Relaxed structures: ZnS

Biaxial strain was applied to ZnS in the (0001) plane. Positive strain is tensile. The atoms and the rest of the lattice relaxed, so that the only stress is the imposed one.

ZnS (P63mc), -3% biaxial strain in the (0001) plane, other dimensions held, relaxed in PBE (GPAW):
{"group": "P6_3mc", "cell": {"a": 3.73, "c": 25.146}, "sites": [["S", "2a", 0, 0, 0.407], ["S", "2b", "1/3", "2/3", 0.032], ["S", "2b", "1/3", "2/3", 0.2821], ["S", "2b", "1/3", "2/3", 0.6569], ["Zn", "2a", 0, 0, 0.4992], ["Zn", "2b", "1/3", "2/3", 0.1241], ["Zn", "2b", "1/3", "2/3", 0.3743], ["Zn", "2b", "1/3", "2/3", 0.7492]]}
